Crystal record: Ba3SrHf2Se4S4 (P1)

This crystal was built from Sr2SnS4 (Ama2) by replacing 75% of the Sr by Ba in an ordered pattern, then replacing Sn by Hf, then replacing 50% of the S by Se in an ordered pattern.

r2SCAN: meta-GGA DFT (our DFT code), gave the structure
HSE06: hybrid DFT (VASP), at the r2SCAN geometry
PBEsol: plane-wave DFT (our DFT code), relaxed for itself

Computing times, on virtual CPUs of a shared AMD EPYC server
Method | k-points | One run
r2SCAN (our DFT code) | 3×4×4 | 2.1 min on 2 CPUs
PBEsol (our DFT code) | 3×4×4 | 2.8 min on 1 CPU
TPSS (VASP) | 3×4×4 | not given
MVS (VASP) | 3×4×4 | not given
ωB97X (VASP) | 2×2×2 | not given
HSE06 (VASP) | 2×2×2 | not given
One run is the wall time to compute the 14-atom cell from scratch, at fixed geometry with those k-points, plus any analysis of its bands, orbitals and charges, which differs between methods.

The formation energy's elemental references include the S8 molecule.

The crystal is triclinic (P1). Its primitive cell in POSCAR format:
Ba3SrHf2Se4S4
1.0
10.1602 -0.1517 -0.0047
-0.0792 5.652 3.9597
0.0755 -5.6227 3.9174
S Se Sr Ba Hf
4 4 1 3 2
Direct
0.2397 0.9125 0.747
0.7632 0.7472 0.9144
0.0593 0.4107 0.8893
0.5616 0.8802 0.4212
0.2457 0.1786 0.3092
0.7504 0.3125 0.1788
0.9453 0.887 0.4303
0.4437 0.4319 0.8741
0.999 0.0237 0.0167
0.5008 0.9863 0.9879
0.2463 0.646 0.2833
0.754 0.2859 0.6479
0.2427 0.2365 0.6955
0.7482 0.6974 0.2408

Property | r2SCAN | HSE06 | PBEsol
Band gap (eV) | 3.00 | 3.53 | 2.50
Formation energy (eV/atom) | −2.064 | n/a | −1.775
Volume per atom (Å³) | 32.22 | n/a | 30.75
Mean static permittivity | 10.3 | n/a | 10.8

In r2SCAN the gap is nearly direct; the valence edge is mainly Se p and S p. ωB97X typically makes a semiconductor's gap 4.2 eV too wide. The hybrid ωB97X in the program VASP disagrees on the band gap, giving 8.06 eV.

At 0 K, r2SCAN finds no imaginary vibration at the zone centre. Its r2SCAN energy of mixing from Ba3SrHf2S8 and Ba3SrHf2Se8 in the C2 structure is −7 meV/atom.